Crystal record: Ti6Mn4CoPd (I4/mmm)

This crystal was modelled from V3Mn2Co (P4/mmm) by replacing 50% of the Co by Pd in an ordered pattern, then replacing V by Ti.

How was it computed?
Structure relaxed by r2SCAN in a DFT program. Relaxed separately: PBEsol and the machine-learned potential PET-OMat-S.

Computing times, on virtual CPUs of a shared AMD EPYC server
Method | k-points | One run
r2SCAN | 8×8×8 | 95 s on 1 CPU
PBEsol | 8×8×8 | 55 s on 1 CPU
r2SCAN (second run) | 8×8×8 | 97 s on 1 CPU
PET-OMat-S | n/a | under 1 s on 1 CPU
PBEsol+DMFT (w2dynamics) | 8×8×8 | not given
One run is the wall time to compute the 12-atom cell from scratch, at fixed geometry with those k-points, plus any analysis of its bands, orbitals and charges, which differs between methods. DMFT's k-points and times are for primitive cells, which can have fewer atoms, and one run covers its bands and all the iterations of its loop.

The properties listed below are for a state with no moment on Co or Mn. The formation energy's elemental references include antiferromagnetic fcc Mn. The density of states is a broadened average over interpolated bands, and can be 20% or more from the value at the Fermi level itself.

Where are the atoms?
The crystal is tetragonal (I4/mmm). Its primitive cell in fractional coordinates:
a, b, c = 4.223, 4.223, 9.486 Å; α, β, γ = 102.86°, 102.86°, 90°
Ti 0 0 0
Ti 0.5 0.5 0
Ti 0.1598 0.1598 0.3196
Ti 0.6598 0.6598 0.3196
Ti 0.3402 0.3402 0.6804
Ti 0.8402 0.8402 0.6804
Mn 0.084 0.584 0.168
Mn 0.5845 0.0845 0.1689
Mn 0.416 0.916 0.832
Mn 0.9155 0.4155 0.8311
Pd 0.25 0.75 0.5
Co 0.75 0.25 0.5

What is known of its stability?
At 0 K, r2SCAN finds no imaginary vibration at the zone centre.

What does the calculation predict?
Property | r2SCAN | PBEsol | PET-OMat-S
Formation energy (eV/atom) | −0.256 | −0.400 | −0.390
Volume per atom (Å³) | 13.38 | 13.08 | 13.61
Bulk modulus (GPa) | n/a | 195 | 169
Density of states within 0.4 eV of E_F (states/eV per atom) | 0.73 | 0.79 | n/a

It has no band gap in r2SCAN, and the states at the Fermi level are mainly Mn d and Ti d. The hybrid HISS in a DFT program has no result, as its electronic state failed the program's own checks. The hybrid HSE06 in a DFT program has no result, as its electronic state failed the program's own checks. Dynamical mean-field theory (PBEsol+DMFT in w2dynamics; U = 7.3 eV and J = 0.88 eV on Co d; U = 6 eV and J = 0.76 eV on Mn d; U = 5.1 eV and J = 0.7 eV on Pd d; U = 3.7 eV and J = 0.57 eV on Ti d) describes the paramagnet at 600 K. Such results depend on U and J. The paramagnet is a Fermi liquid. It has a mass enhancement of 1.3 and no large unscreened d moment.